Crystal record: Mg3PbZn2S6 (P1)

Mg3PbZn2S6 was derived from Mg3HgZn2S6 (Cm; itself made from ZnS by substitution) by rearranging the Mg and Hg atoms into a pattern of space group Cm, then replacing Hg by Pb.

VASP relaxed the cell in PBEsol, with PBE PAW potentials (Mg, S, Zn, Pb_d), a 450 eV cutoff, Gaussian smearing of 0.02 eV. That geometry also served for G0W0@r2SCAN (VASP).

Computing times, on virtual CPUs of a shared Intel Xeon server
Method | k-points | One run
PBEsol (VASP) | 7×4×3 | 4.8 min on 1 CPU
r2SCAN (VASP) | 7×4×3 | 9.2 min on 2 CPUs
TASK (VASP) | 7×4×3 | 8.9 min on 2 CPUs
PBEsol0 (VASP) | 4×2×2 | 1.8 min on 16 CPUs
HSE06 (VASP) | 4×2×2 | 2.1 min on 16 CPUs
G0W0@r2SCAN (VASP) | 3×3×1 | 12 min on 16 CPUs
evGW@r2SCAN (VASP) | 3×3×1 | 19 min on 16 CPUs
One run is the wall time to compute the 12-atom cell from scratch, at fixed geometry with those k-points, plus any analysis of its bands, orbitals and charges, which differs between methods. Semilocal runs correct the energies, forces and stresses of HSE06 (VASP) for a coarse k-mesh, and a single run's time leaves them out.

An atom moved by 0.9 Å as the cell relaxed, so its bonds may not be those that it was built with. The G0W0@r2SCAN k-mesh misses a band edge, which was reached by a step of 0.63 eV along the PBEsol bands. Spin-orbit coupling is left out of the properties listed below, though the crystal holds Pb. The formation energy's elemental references include the S8 molecule.

The crystal is triclinic (P1). Its primitive cell in POSCAR format:
Mg3PbZn2S6
1.0
0.0732 -3.8385 -0.2442
7.4136 1.7821 0.2679
-2.3914 0.618 9.1896
Mg Pb S Zn
3 1 6 2
Direct
0.8661 0.7936 0.7802
0.0482 0.903 0.3923
0.3269 0.5476 0.0541
0.9806 0.4273 0.4175
0.9761 0.044 0.6472
0.5661 0.4837 0.6362
0.4416 0.6969 0.3165
0.1965 0.1285 0.2485
0.7163 0.3406 0.9848
0.4266 0.8129 0.9393
0.5709 0.2284 0.7322
0.6341 0.0935 0.101

At 0 K, the machine-learned potential PET-OMAD-S finds no imaginary vibration in a supercell of 24 atoms.

Property | PBEsol | G0W0@r2SCAN
Band gap (eV) | 1.83 | 2.97
Formation energy (eV/atom) | −0.998 | n/a
Volume per atom (Å³) | 21.92 | n/a

In PBEsol the gap is indirect; the valence edge is mainly S p. evGW@r2SCAN tends to overestimate gaps. The self-consistent evGW@r2SCAN in the program VASP gives a band gap of 3.23 eV.